Relaxed structures: NaBH8O7

Biaxial strain was applied to NaBH8O7 in the (001) plane. Positive strain is tensile. The atoms and the rest of the lattice relaxed, so that the only stress is the imposed one.

NaBH8O7 (P-1), -2% biaxial strain in the (001) plane, relaxed in PBE+D3(BJ) (VASP):
{"group": "P-1", "cell": {"a": 6.482, "b": 6.842, "c": 7.331, "alpha": 70.87, "beta": 80.52, "gamma": 64.75}, "sites": [["B", "2i", 0.1932, 0.4856, 0.3679], ["H", "2i", 0.1566, 0.4134, 0.8461], ["H", "2i", 0.1677, 0.8674, 0.3496], ["H", "2i", 0.1841, 0.0985, 0.324], ["H", "2i", 0.1879, 0.5216, 0.079], ["H", "2i", 0.2521, 0.0774, 0.6722], ["H", "2i", 0.3742, 0.4753, 0.7988], ["H", "2i", 0.4039, 0.8178, 0.744], ["H", "2i", 0.4968, 0.6804, 0.5034], ["Na", "1a", 0, 0, 0], ["Na", "1d", 0.5, 0, 0], ["O", "2i", 0.1026, 0.6031, 0.1777], ["O", "2i", 0.1159, 0.6381, 0.4948], ["O", "2i", 0.1348, 0.283, 0.4679], ["O", "2i", 0.2225, 0.9808, 0.259], ["O", "2i", 0.2942, 0.3978, 0.9031], ["O", "2i", 0.3087, 0.9501, 0.7908], ["O", "2i", 0.4431, 0.3948, 0.3664]]}

NaBH8O7 (P-1), -1% biaxial strain in the (001) plane, relaxed in PBE+D3(BJ) (VASP):
{"group": "P-1", "cell": {"a": 6.548, "b": 6.911, "c": 7.283, "alpha": 70.45, "beta": 80.08, "gamma": 64.75}, "sites": [["B", "2i", 0.1922, 0.4863, 0.3668], ["H", "2i", 0.1586, 0.4122, 0.8442], ["H", "2i", 0.1686, 0.8659, 0.3528], ["H", "2i", 0.1825, 0.097, 0.3256], ["H", "2i", 0.1862, 0.5226, 0.0767], ["H", "2i", 0.2528, 0.0767, 0.6705], ["H", "2i", 0.3745, 0.4736, 0.7979], ["H", "2i", 0.405, 0.8191, 0.7435], ["H", "2i", 0.498, 0.3206, 0.497], ["Na", "1a", 0, 0, 0], ["Na", "1d", 0.5, 0, 0], ["O", "2i", 0.1028, 0.6045, 0.1753], ["O", "2i", 0.1154, 0.6364, 0.4951], ["O", "2i", 0.1333, 0.2851, 0.4673], ["O", "2i", 0.2215, 0.98, 0.261], ["O", "2i", 0.2947, 0.3951, 0.9021], ["O", "2i", 0.3099, 0.9502, 0.79], ["O", "2i", 0.44, 0.3955, 0.3654]]}

NaBH8O7 (P-1), +1% biaxial strain in the (001) plane, relaxed in PBE+D3(BJ) (VASP):
{"group": "P-1", "cell": {"a": 6.68, "b": 7.051, "c": 7.199, "alpha": 69.58, "beta": 79.14, "gamma": 64.75}, "sites": [["B", "2i", 0.1901, 0.4878, 0.3646], ["H", "2i", 0.1644, 0.4111, 0.8392], ["H", "2i", 0.1697, 0.8635, 0.3585], ["H", "2i", 0.1794, 0.0939, 0.3285], ["H", "2i", 0.1829, 0.5247, 0.0724], ["H", "2i", 0.2545, 0.0758, 0.6671], ["H", "2i", 0.3776, 0.4697, 0.7971], ["H", "2i", 0.4071, 0.8221, 0.7423], ["H", "2i", 0.4878, 0.3231, 0.4971], ["Na", "1a", 0, 0, 0], ["Na", "1d", 0.5, 0, 0], ["O", "2i", 0.1031, 0.6071, 0.1707], ["O", "2i", 0.114, 0.6332, 0.4955], ["O", "2i", 0.1305, 0.2891, 0.4663], ["O", "2i", 0.2192, 0.9786, 0.2644], ["O", "2i", 0.2969, 0.39, 0.9001], ["O", "2i", 0.3128, 0.951, 0.7883], ["O", "2i", 0.4338, 0.3974, 0.3628]]}

NaBH8O7 (P-1), +2% biaxial strain in the (001) plane, relaxed in PBE+D3(BJ) (VASP):
{"group": "P-1", "cell": {"a": 6.747, "b": 7.121, "c": 7.161, "alpha": 69.1, "beta": 78.59, "gamma": 64.75}, "sites": [["B", "2i", 0.1891, 0.4885, 0.3633], ["H", "2i", 0.1684, 0.4117, 0.8354], ["H", "2i", 0.1699, 0.8625, 0.361], ["H", "2i", 0.1775, 0.0925, 0.3297], ["H", "2i", 0.1816, 0.5259, 0.0701], ["H", "2i", 0.2555, 0.0756, 0.6654], ["H", "2i", 0.3807, 0.4679, 0.7966], ["H", "2i", 0.4079, 0.8239, 0.7416], ["H", "2i", 0.4827, 0.3244, 0.4972], ["Na", "1a", 0, 0, 0], ["Na", "1d", 0.5, 0, 0], ["O", "2i", 0.1038, 0.6084, 0.1682], ["O", "2i", 0.1134, 0.6317, 0.4955], ["O", "2i", 0.1292, 0.2911, 0.4658], ["O", "2i", 0.2175, 0.9784, 0.2656], ["O", "2i", 0.2988, 0.3878, 0.8986], ["O", "2i", 0.3144, 0.9517, 0.7873], ["O", "2i", 0.4309, 0.3982, 0.3615]]}

NaBH8O7 (P-1), +2% biaxial strain in the (001) plane, other dimensions held, relaxed in PBE+D3(BJ) (VASP):
{"group": "P-1", "cell": {"a": 6.746, "b": 7.121, "c": 7.256, "alpha": 69.63, "beta": 79.52, "gamma": 64.75}, "sites": [["B", "2i", 0.1872, 0.4869, 0.3645], ["H", "2i", 0.1673, 0.4121, 0.8385], ["H", "2i", 0.1713, 0.8623, 0.3573], ["H", "2i", 0.1774, 0.0916, 0.3284], ["H", "2i", 0.1801, 0.5244, 0.0744], ["H", "2i", 0.2532, 0.0762, 0.668], ["H", "2i", 0.3785, 0.4691, 0.799], ["H", "2i", 0.4066, 0.8252, 0.7432], ["H", "2i", 0.4834, 0.3241, 0.4945], ["Na", "1a", 0, 0, 0], ["Na", "1d", 0.5, 0, 0], ["O", "2i", 0.0995, 0.6051, 0.1715], ["O", "2i", 0.1143, 0.6321, 0.493], ["O", "2i", 0.1278, 0.2906, 0.467], ["O", "2i", 0.2187, 0.9775, 0.2646], ["O", "2i", 0.2988, 0.3899, 0.9], ["O", "2i", 0.3113, 0.9524, 0.7884], ["O", "2i", 0.4289, 0.3964, 0.3613]]}
